Relaxed structures: TaW3SSe7

One point defect at a time was put into TaW3SSe7: Se vacancy (site 3 of 7); W vacancy (next to 2 S and 4 Se). The perfect cell has 24 atoms. Its lattice was held, and the atoms relaxed.

A neutral Se vacancy (site 3 of 7) in TaW3SSe7 (Cm), 24-atom cell, relaxed in r2SCAN+D3(BJ):
23
Lattice="0 -6.6352 0 1.1798 -3.3176 -5.6335 12.0348 -1.6588 5.4576" pbc="T T T"
W 4.161 -4.976 -4.205
W 4.128 -8.294 -4.008
Se 2.34 -6.602 -3.458
Se 2.34 -3.351 -3.458
Se 5.519 -9.994 -2.757
Se 5.519 -6.594 -2.757
Ta 3.511 -6.781 -1.106
Ta 3.511 -3.172 -1.107
Se 1.725 -4.976 -0.591
Se 8.218 -6.633 -0.254
Se 8.22 -3.32 -0.256
Se 5.154 -8.294 0.124
Se 4.948 -4.976 0.061
Se 11.443 -9.953 0.421
Se 11.442 -6.636 0.417
W 9.632 -8.294 1.047
W 9.634 -4.976 1.048
S 7.779 -4.978 2.597
S 7.781 -1.657 2.598
Se 10.889 -8.298 3.251
Se 10.89 -4.973 3.252
W 9.057 -6.635 3.821
W 9.051 -3.318 3.819

A neutral Se vacancy (site 3 of 7) in TaW3SSe7 (Cm), 24-atom cell, relaxed in rVV10:
23
Lattice="0 -6.7381 0 1.1982 -3.3691 -5.7225 12.143 -1.6845 5.5271" pbc="T T T"
W 4.201 -5.053 -4.283
W 4.167 -8.422 -4.075
Se 2.345 -6.705 -3.513
Se 2.345 -3.402 -3.514
Se 5.583 -10.147 -2.802
Se 5.584 -6.698 -2.802
Ta 3.539 -6.893 -1.122
Ta 3.539 -3.214 -1.122
Se 1.723 -5.054 -0.607
Se 8.281 -6.735 -0.275
Se 8.284 -3.372 -0.277
Se 5.227 -8.423 0.127
Se 5.004 -5.053 0.059
Se 11.569 -10.107 0.414
Se 11.569 -6.738 0.409
W 9.724 -8.423 1.05
W 9.725 -5.054 1.052
S 7.844 -5.056 2.623
S 7.846 -1.683 2.625
Se 11.01 -8.427 3.29
Se 11.01 -5.05 3.291
W 9.139 -6.738 3.865
W 9.133 -3.369 3.863

A neutral W vacancy (next to 2 S and 4 Se) in TaW3SSe7 (Cm), 24-atom cell, relaxed in r2SCAN+D3(BJ):
23
Lattice="0 -6.6352 0 1.1798 -3.3176 -5.6335 12.0348 -1.6588 5.4576" pbc="T T T"
W 4.17 -8.298 -4.12
W 4.154 -4.979 -4.01
Se 2.344 -6.66 -3.469
Se 2.345 -3.298 -3.464
Se 5.584 -9.931 -2.782
Se 5.584 -6.663 -2.782
Ta 3.55 -6.567 -1.195
Ta 3.558 -3.392 -1.192
Se 1.646 -4.978 -0.641
Se 1.75 -1.663 -0.592
Se 8.233 -6.633 -0.147
Se 11.259 -9.949 0.047
Se 7.953 -3.311 0.048
Se 4.977 -8.293 0.071
Se 5.072 -4.984 0.08
Se 11.353 -6.631 0.441
W 9.624 -8.413 1.096
W 9.624 -4.849 1.094
S 7.872 -5.025 2.77
S 7.871 -1.608 2.77
Se 11.022 -8.555 3.133
Se 11.023 -4.708 3.131
W 8.971 -3.316 3.78

A neutral W vacancy (next to 2 S and 4 Se) in TaW3SSe7 (Cm), 24-atom cell, relaxed in rVV10:
23
Lattice="0 -6.7381 0 1.1982 -3.3691 -5.7225 12.143 -1.6845 5.5271" pbc="T T T"
W 4.211 -8.428 -4.164
W 4.201 -5.054 -4.073
Se 2.345 -6.757 -3.537
Se 2.344 -3.354 -3.531
Se 5.675 -10.089 -2.829
Se 5.671 -6.761 -2.83
Ta 3.589 -6.677 -1.241
Ta 3.6 -3.433 -1.241
Se 1.665 -5.054 -0.651
Se 1.755 -1.688 -0.61
Se 8.293 -6.737 -0.164
Se 11.383 -10.104 0.047
Se 8.012 -3.363 0.032
Se 5.041 -8.419 0.064
Se 5.118 -5.062 0.076
Se 11.475 -6.735 0.431
W 9.712 -8.54 1.109
W 9.711 -4.931 1.106
S 7.931 -5.102 2.799
S 7.93 -1.633 2.801
Se 11.131 -8.652 3.184
Se 11.13 -4.821 3.183
W 9.051 -3.368 3.824
